Relaxed structures: La4Ru4AlGa

Biaxial strain was applied to La4Ru4AlGa in the (100) plane. Positive strain is tensile. Indices refer to the conventional cell of the ordered crystal (C2). The atoms and the rest of the lattice relaxed, so that the only stress is the imposed one.

La4Ru4AlGa (C2), -2.4% biaxial strain in the (100) plane, relaxed in r2SCAN:
{"group": "C2", "cell": {"a": 10.366, "b": 5.788, "c": 7.687, "beta": 109.3}, "sites": [["Al", "2b", 0, 0.4106, 0.5], ["Ga", "2a", 0, 0.5947, 0], ["La", "4c", 0.1499, 0.8601, 0.4016], ["La", "4c", 0.1508, 0.1396, 0.9064], ["Ru", "4c", 0.1338, 0.3425, 0.2805], ["Ru", "4c", 0.1384, 0.6552, 0.7795]]}

La4Ru4AlGa (C2), -2.4% biaxial strain in the (100) plane, relaxed in PBEsol:
{"group": "C2", "cell": {"a": 10.332, "b": 5.48, "c": 7.727, "beta": 107.07}, "sites": [["Al", "2b", 0, 0.4032, 0.5], ["Ga", "2a", 0, 0.6025, 0], ["La", "4c", 0.1483, 0.861, 0.3914], ["La", "4c", 0.1484, 0.1393, 0.8961], ["Ru", "4c", 0.1343, 0.3463, 0.2774], ["Ru", "4c", 0.1366, 0.6506, 0.7762]]}

La4Ru4AlGa (C2), -2.4% biaxial strain in the (100) plane, relaxed in HSE06:
{"group": "C2", "cell": {"a": 10.354, "b": 5.773, "c": 7.668, "beta": 109.64}, "sites": [["Al", "2b", 0, 0.4119, 0.5], ["Ga", "2a", 0, 0.5932, 0], ["La", "4c", 0.1501, 0.8607, 0.4029], ["La", "4c", 0.1512, 0.1394, 0.9068], ["Ru", "4c", 0.1333, 0.3415, 0.282], ["Ru", "4c", 0.1382, 0.6558, 0.7802]]}

La4Ru4AlGa (C2), -1.2% biaxial strain in the (100) plane, relaxed in r2SCAN:
{"group": "C2", "cell": {"a": 10.256, "b": 5.859, "c": 7.783, "beta": 110.27}, "sites": [["Al", "2b", 0, 0.4127, 0.5], ["Ga", "2a", 0, 0.5918, 0], ["La", "4c", 0.1506, 0.8596, 0.4044], ["La", "4c", 0.1517, 0.14, 0.909], ["Ru", "4c", 0.1342, 0.3421, 0.2822], ["Ru", "4c", 0.1387, 0.6561, 0.7811]]}

La4Ru4AlGa (C2), -1.2% biaxial strain in the (100) plane, relaxed in PBEsol:
{"group": "C2", "cell": {"a": 10.196, "b": 5.548, "c": 7.822, "beta": 107.97}, "sites": [["Al", "2b", 0, 0.4035, 0.5], ["Ga", "2a", 0, 0.6015, 0], ["La", "4c", 0.1482, 0.8592, 0.3936], ["La", "4c", 0.1487, 0.1409, 0.8984], ["Ru", "4c", 0.1345, 0.3447, 0.2784], ["Ru", "4c", 0.1369, 0.6527, 0.7772]]}

La4Ru4AlGa (C2), -1.2% biaxial strain in the (100) plane, relaxed in HSE06:
{"group": "C2", "cell": {"a": 10.246, "b": 5.844, "c": 7.764, "beta": 110.57}, "sites": [["Al", "2b", 0, 0.4143, 0.5], ["Ga", "2a", 0, 0.5901, 0], ["La", "4c", 0.1511, 0.8603, 0.4057], ["La", "4c", 0.152, 0.1397, 0.9092], ["Ru", "4c", 0.1341, 0.3414, 0.2838], ["Ru", "4c", 0.1385, 0.6565, 0.782]]}

La4Ru4AlGa (C2), +1.2% biaxial strain in the (100) plane, relaxed in r2SCAN:
{"group": "C2", "cell": {"a": 10.074, "b": 6.002, "c": 7.976, "beta": 111.66}, "sites": [["Al", "2a", 0, 0.4169, 0], ["Ga", "2b", 0, 0.5861, 0.5], ["La", "4c", 0.1514, 0.8583, 0.9086], ["La", "4c", 0.1525, 0.1418, 0.412], ["Ru", "4c", 0.1353, 0.342, 0.7846], ["Ru", "4c", 0.1388, 0.6564, 0.283]]}

La4Ru4AlGa (C2), +1.2% biaxial strain in the (100) plane, relaxed in PBEsol:
{"group": "C2", "cell": {"a": 9.966, "b": 5.683, "c": 8.014, "beta": 109.57}, "sites": [["Al", "2b", 0, 0.4057, 0.5], ["Ga", "2a", 0, 0.5982, 0], ["La", "4c", 0.1479, 0.8563, 0.3975], ["La", "4c", 0.1489, 0.1437, 0.9023], ["Ru", "4c", 0.1344, 0.3423, 0.2799], ["Ru", "4c", 0.137, 0.6558, 0.7785]]}

La4Ru4AlGa (C2), +1.2% biaxial strain in the (100) plane, relaxed in HSE06:
{"group": "C2", "cell": {"a": 10.077, "b": 5.986, "c": 7.957, "beta": 112.02}, "sites": [["Al", "2a", 0, 0.4195, 0], ["Ga", "2b", 0, 0.5833, 0.5], ["La", "4c", 0.1524, 0.8596, 0.9103], ["La", "4c", 0.1534, 0.1407, 0.4126], ["Ru", "4c", 0.1356, 0.3419, 0.7869], ["Ru", "4c", 0.1388, 0.6565, 0.2846]]}

La4Ru4AlGa (C2), +2.4% biaxial strain in the (100) plane, relaxed in r2SCAN:
{"group": "C2", "cell": {"a": 9.994, "b": 6.073, "c": 8.071, "beta": 112.23}, "sites": [["Al", "2a", 0, 0.4188, 0], ["Ga", "2b", 0, 0.5834, 0.5], ["La", "4c", 0.1513, 0.8573, 0.91], ["La", "4c", 0.1527, 0.1431, 0.4129], ["Ru", "4c", 0.1357, 0.3422, 0.7854], ["Ru", "4c", 0.1388, 0.6563, 0.2835]]}

La4Ru4AlGa (C2), +2.4% biaxial strain in the (100) plane, relaxed in PBEsol:
{"group": "C2", "cell": {"a": 9.874, "b": 5.75, "c": 8.109, "beta": 110.31}, "sites": [["Al", "2a", 0, 0.4071, 0], ["Ga", "2b", 0, 0.5963, 0.5], ["La", "4c", 0.1476, 0.8553, 0.8994], ["La", "4c", 0.1488, 0.1448, 0.404], ["Ru", "4c", 0.1342, 0.3413, 0.7805], ["Ru", "4c", 0.1368, 0.6569, 0.279]]}

La4Ru4AlGa (C2), +2.4% biaxial strain in the (100) plane, relaxed in HSE06:
{"group": "C2", "cell": {"a": 10.009, "b": 6.057, "c": 8.052, "beta": 112.59}, "sites": [["Al", "2a", 0, 0.4223, 0], ["Ga", "2b", 0, 0.5796, 0.5], ["La", "4c", 0.1529, 0.8591, 0.9118], ["La", "4c", 0.154, 0.1415, 0.4139], ["Ru", "4c", 0.1362, 0.3425, 0.7882], ["Ru", "4c", 0.139, 0.656, 0.2856]]}

La4Ru4AlGa (C2), +2.4% biaxial strain in the (100) plane, other dimensions held, relaxed in r2SCAN:
{"group": "C2", "cell": {"a": 10.186, "b": 6.073, "c": 8.07, "beta": 111.43}, "sites": [["Al", "2a", 0, 0.4185, 0], ["Ga", "2b", 0, 0.5836, 0.5], ["La", "4c", 0.1526, 0.8582, 0.9108], ["La", "4c", 0.154, 0.1424, 0.4142], ["Ru", "4c", 0.1362, 0.3426, 0.7851], ["Ru", "4c", 0.14, 0.6557, 0.2836]]}

La4Ru4AlGa (C2), +2.4% biaxial strain in the (100) plane, other dimensions held, relaxed in PBEsol:
{"group": "C2", "cell": {"a": 10.102, "b": 5.75, "c": 8.109, "beta": 109.28}, "sites": [["Al", "2b", 0, 0.4074, 0.5], ["Ga", "2a", 0, 0.5958, 0], ["La", "4c", 0.1479, 0.8551, 0.3973], ["La", "4c", 0.149, 0.1455, 0.9022], ["Ru", "4c", 0.135, 0.3419, 0.2794], ["Ru", "4c", 0.1377, 0.6559, 0.7781]]}

La4Ru4AlGa (C2), +2.4% biaxial strain in the (100) plane, other dimensions held, relaxed in HSE06:
{"group": "C2", "cell": {"a": 10.184, "b": 6.057, "c": 8.051, "beta": 111.77}, "sites": [["Al", "2a", 0, 0.4212, 0], ["Ga", "2b", 0, 0.5808, 0.5], ["La", "4c", 0.154, 0.8602, 0.9129], ["La", "4c", 0.155, 0.1407, 0.415], ["Ru", "4c", 0.1367, 0.3428, 0.7877], ["Ru", "4c", 0.1399, 0.6553, 0.2856]]}
